SrPBr (I4mm)

This crystal was modelled from CaPCl (I4mm; itself made from SrO2 by substitution) by replacing Ca by Sr, then replacing Cl by Br.

PBEsol: plane-wave DFT (GPAW), gave the structure
MACE-MPA-0: machine-learned potential, relaxed for itself

Computing times, on virtual CPUs of a shared server
Method | k-points | One run
PBEsol (GPAW) | 13×13×13 | 2.5 min on 2 CPUs
MACE-MPA-0 | n/a | under 1 s on 1 CPU
One run is the wall time to compute the 3-atom cell from scratch, at fixed geometry with those k-points, plus any analysis of its bands, orbitals and charges, which differs between methods.

A machine-learned potential finds that this structure, once disturbed, distorts and gains at least 59 meV per atom. The density of states is a broadened average over interpolated bands, and can be 20% or more from the value at the Fermi level itself. The formation energy's elemental references include the Br2 molecule and orthorhombic P. The Fermi velocity is from interpolated bands, which at times puts it 10 to 20% too low.

{"space_group": "I4mm (No. 107)", "abc_angstrom": [4.182, 4.182, 10.372], "angles": [90, 90, 90], "sites": [["P", "2a", 0, 0, 0.4023], ["Br", "2a", 0, 0, 0.6359], ["Sr", "2a", 0, 0, 0.9619]]}

Formation energy (eV/atom): PBEsol gives −0.840, MACE-MPA-0 gives −0.882
Volume per atom (Å³): PBEsol gives 30.24, MACE-MPA-0 gives 31.39
Bulk modulus (GPa): MACE-MPA-0 gives 16
Density of states at E_F (states/eV per atom): PBEsol gives 0.19
Mean Fermi velocity (10⁵ m/s): PBEsol gives 2.6

It has no band gap in PBEsol, and the states at the Fermi level are mainly P p.

At 0 K, MACE-MPA-0 finds no imaginary vibration in a supercell of 24 atoms.